Relaxed structures: ZrNiSn

In ZrNiSn, a fraction x of the Ni atoms was replaced by Pd. Every composition used one cell of 12 atoms with 4 of these sites, and the atoms and the lattice relaxed.

ZrNiSn (F-43m), relaxed in PBE (our DFT code):
{"group": "F-43m", "cell": {"a": 6.15}, "sites": [["Ni", "4c", 0.25, 0.25, 0.25], ["Sn", "4b", 0, 0, 0.5], ["Zr", "4a", 0, 0, 0]]}

Zr4Ni3PdSn4 (P-43m), relaxed in r2SCAN (our DFT code):
{"group": "P-43m", "cell": {"a": 6.179}, "sites": [["Ni", "3c", 0, 0.5, 0.5], ["Pd", "1a", 0, 0, 0], ["Sn", "4e", 0.2528, 0.2528, 0.2528], ["Zr", "4e", 0.2556, 0.2556, 0.7444]]}

Zr2NiPdSn2 (P-4m2), relaxed in PBE (our DFT code):
{"group": "P-4m2", "cell": {"a": 4.425, "c": 6.31}, "sites": [["Ni", "1a", 0, 0, 0], ["Pd", "1c", 0.5, 0.5, 0.5], ["Sn", "2g", 0, 0.5, 0.7562], ["Zr", "2g", 0, 0.5, 0.2384]]}

Zr2NiPdSn2 (P-4m2), relaxed in PW91 (VASP):
{"group": "P-4m2", "cell": {"a": 4.429, "c": 6.314}, "sites": [["Ni", "1a", 0, 0, 0], ["Pd", "1c", 0.5, 0.5, 0.5], ["Sn", "2g", 0, 0.5, 0.7559], ["Zr", "2g", 0, 0.5, 0.2381]]}

Zr2NiPdSn2 (P-4m2), relaxed in r2SCAN (our DFT code):
{"group": "P-4m2", "cell": {"a": 4.401, "c": 6.275}, "sites": [["Ni", "1a", 0, 0, 0], ["Pd", "1c", 0.5, 0.5, 0.5], ["Sn", "2g", 0, 0.5, 0.7561], ["Zr", "2g", 0, 0.5, 0.2383]]}

Zr4NiPd3Sn4 (P-43m), relaxed in r2SCAN (our DFT code):
{"group": "P-43m", "cell": {"a": 6.3}, "sites": [["Ni", "1a", 0, 0, 0], ["Pd", "3c", 0, 0.5, 0.5], ["Sn", "4e", 0.2469, 0.2469, 0.2469], ["Zr", "4e", 0.2441, 0.2441, 0.7559]]}

ZrPdSn (F-43m), relaxed in PBE (our DFT code):
{"group": "F-43m", "cell": {"a": 6.391}, "sites": [["Pd", "4c", 0.25, 0.25, 0.25], ["Sn", "4b", 0, 0, 0.5], ["Zr", "4a", 0, 0, 0]]}

ZrPdSn (F-43m), relaxed in PW91 (VASP):
{"group": "F-43m", "cell": {"a": 6.395}, "sites": [["Pd", "4c", 0.25, 0.25, 0.25], ["Sn", "4b", 0, 0, 0.5], ["Zr", "4a", 0, 0, 0]]}
